Relaxed structures: Ag2Cr3TaS8

One point defect at a time was put into Ag2Cr3TaS8: S vacancy (next to 2 Ag and 3 Cr); Cr vacancy (site 1 of 2); H interstitial. The perfect cell has 28 atoms. Its lattice was held, and the atoms relaxed.

Ag2Cr3TaS8 (P2/m), spin-polarized, not the ground state, relaxed in r2SCAN:
{"group": "P2/m", "cell": {"a": 6.021, "b": 6.964, "c": 6.435, "beta": 91.01}, "sites": [["Ag", "2i", 0, 0.2271, 0], ["Cr", "1g", 0.5, 0, 0.5], ["Cr", "2k", 0, 0.2506, 0.5], ["S", "2m", 0.1711, 0, 0.7024], ["S", "2n", 0.1698, 0.5, 0.7185], ["S", "4o", 0.3295, 0.2474, 0.2866], ["Ta", "1h", 0.5, 0.5, 0.5]]}

Ag2Cr3TaS8 (P2/m), spin-polarized, not the ground state, relaxed in PBEsol:
{"group": "P2/m", "cell": {"a": 5.899, "b": 6.817, "c": 6.323, "beta": 91.29}, "sites": [["Ag", "2i", 0, 0.2261, 0], ["Cr", "1g", 0.5, 0, 0.5], ["Cr", "2k", 0, 0.2536, 0.5], ["S", "2m", 0.1729, 0, 0.7022], ["S", "2n", 0.1682, 0.5, 0.7249], ["S", "4o", 0.327, 0.2437, 0.2816], ["Ta", "1h", 0.5, 0.5, 0.5]]}

A neutral S vacancy (next to 2 Ag and 3 Cr) in Ag2Cr3TaS8 (P2/m), 28-atom cell, spin-polarized, not the ground state, relaxed in r2SCAN:
27
Lattice="-5.9052 0 -6.4369 6.1375 0 -6.4309 6.0214 -6.9637 0.003" pbc="T T T"
S 2.055 -1.737 -10.844
S -0.878 0 -10.826
Cr 6.067 -5.141 -9.601
Ta 3.226 -3.622 -9.567
Cr 0.046 -1.823 -9.604
Cr 3.069 0 -9.582
S 4.109 -5.294 -8.163
S 1.075 -3.553 -8.248
S 7.096 -3.41 -8.245
S 4.046 -1.753 -8.214
S -1.913 -1.67 -8.166
Ag 7.349 -5.65 -7.078
Ag 1.328 -1.314 -7.081
Ag 0.184 -5.397 -6.381
Ag 6.205 -1.566 -6.378
S 7.932 -5.268 -4.557
S -1.045 -3.497 -4.625
S 4.977 -3.466 -4.622
S 1.911 -1.696 -4.56
S -1.14 0 -4.498
S 1.939 -5.227 -4.411
Cr 5.895 -5.253 -3.238
Cr -0.126 -1.711 -3.241
Cr 2.957 0 -3.192
Ta 3.11 -3.342 -3.133
S 0.912 0 -1.928
S 3.93 -5.211 -1.78

A neutral S vacancy (next to 2 Ag and 3 Cr) in Ag2Cr3TaS8 (P2/m), 28-atom cell, spin-polarized, not the ground state, relaxed in PBEsol:
27
Lattice="-5.7693 0 -6.3095 6.0284 0 -6.3332 5.8988 -6.8168 -0.0118" pbc="T T T"
S 2.047 -1.699 -10.667
S -0.832 0 -10.647
Cr 5.968 -5.006 -9.473
Cr 0.069 -1.811 -9.461
Ta 3.217 -3.597 -9.417
Cr 2.982 0 -9.369
S 1.082 -3.507 -8.093
S 6.981 -3.31 -8.105
S 4.113 -5.236 -7.991
S 3.975 -1.716 -8.037
S -1.786 -1.581 -7.979
Ag 7.236 -5.506 -6.984
Ag 1.337 -1.311 -6.973
Ag 0.174 -5.285 -6.27
Ag 6.073 -1.532 -6.281
S -0.984 -3.416 -4.602
S 4.915 -3.401 -4.614
S 7.742 -5.196 -4.513
S 1.843 -1.621 -4.501
S -1.165 0 -4.396
S 1.917 -5.118 -4.345
Cr 5.739 -5.127 -3.194
Cr -0.16 -1.69 -3.182
Ta 3.088 -3.22 -3.096
Cr 2.915 0 -3.132
S 0.896 0 -1.896
S 3.845 -5.101 -1.716

A neutral Cr vacancy (site 1 of 2) in Ag2Cr3TaS8 (P2/m), 28-atom cell, spin-polarized, not the ground state, relaxed in r2SCAN:
{"group": "C2/m", "cell": {"a": 12.043, "b": 13.927, "c": 8.735, "beta": 132.56}, "sites": [["Ag", "4g", 0, 0.1287, 0], ["Ag", "4g", 0, 0.3901, 0], ["Cr", "2d", 0, 0.5, 0.5], ["Cr", "8j", 0.2499, 0.3779, 0.4961], ["S", "4i", 0.2279, 0.5, 0.2929], ["S", "4i", 0.2315, 0, 0.2934], ["S", "8j", 0.0166, 0.3746, 0.7035], ["S", "8j", 0.0222, 0.1247, 0.7233], ["S", "8j", 0.2268, 0.2517, 0.284], ["Ta", "4h", 0, 0.2335, 0.5]]}

A neutral Cr vacancy (site 1 of 2) in Ag2Cr3TaS8 (P2/m), 28-atom cell, spin-polarized, not the ground state, relaxed in PBEsol:
{"group": "C2/m", "cell": {"a": 11.798, "b": 13.634, "c": 8.55, "beta": 132.32}, "sites": [["Ag", "4g", 0, 0.1257, 0], ["Ag", "4g", 0, 0.3925, 0], ["Cr", "2d", 0, 0.5, 0.5], ["Cr", "8j", 0.2479, 0.1227, 0.5073], ["S", "4i", 0.2329, 0, 0.2962], ["S", "4i", 0.2352, 0.5, 0.2951], ["S", "8j", 0.0166, 0.3761, 0.7075], ["S", "8j", 0.0232, 0.1218, 0.726], ["S", "8j", 0.2235, 0.2507, 0.2794], ["Ta", "4h", 0, 0.2354, 0.5]]}

A neutral H interstitial in Ag2Cr3TaS8 (P2/m), 28-atom cell, spin-polarized, not the ground state, relaxed in r2SCAN:
{"group": "C2/m", "cell": {"a": 12.043, "b": 13.927, "c": 8.735, "beta": 132.56}, "sites": [["Ag", "8j", 0.2499, 0.3865, 0.0001], ["Cr", "4h", 0, 0.1254, 0.5], ["Cr", "4h", 0, 0.3745, 0.5], ["Cr", "4i", 0.2495, 0.5, 0.4992], ["H", "2a", 0, 0, 0], ["S", "4i", 0.0154, 0, 0.7019], ["S", "4i", 0.0161, 0.5, 0.7028], ["S", "8j", 0.0244, 0.25, 0.7186], ["S", "8j", 0.2285, 0.3763, 0.2864], ["S", "8j", 0.229, 0.1237, 0.2871], ["Ta", "4f", 0.25, 0.25, 0.5]]}

A neutral H interstitial in Ag2Cr3TaS8 (P2/m), 28-atom cell, spin-polarized, not the ground state, relaxed in PBEsol:
{"group": "C2/m", "cell": {"a": 11.798, "b": 13.634, "c": 8.55, "beta": 132.32}, "sites": [["Ag", "8j", 0.2494, 0.3867, 0], ["Cr", "4h", 0, 0.127, 0.5], ["Cr", "4h", 0, 0.3729, 0.5], ["Cr", "4i", 0.2494, 0.5, 0.499], ["H", "2a", 0, 0, 0], ["S", "4i", 0.0145, 0, 0.7027], ["S", "4i", 0.0151, 0.5, 0.7025], ["S", "8j", 0.0284, 0.25, 0.7249], ["S", "8j", 0.2269, 0.1216, 0.2811], ["S", "8j", 0.2272, 0.3781, 0.2815], ["Ta", "4f", 0.25, 0.25, 0.5]]}
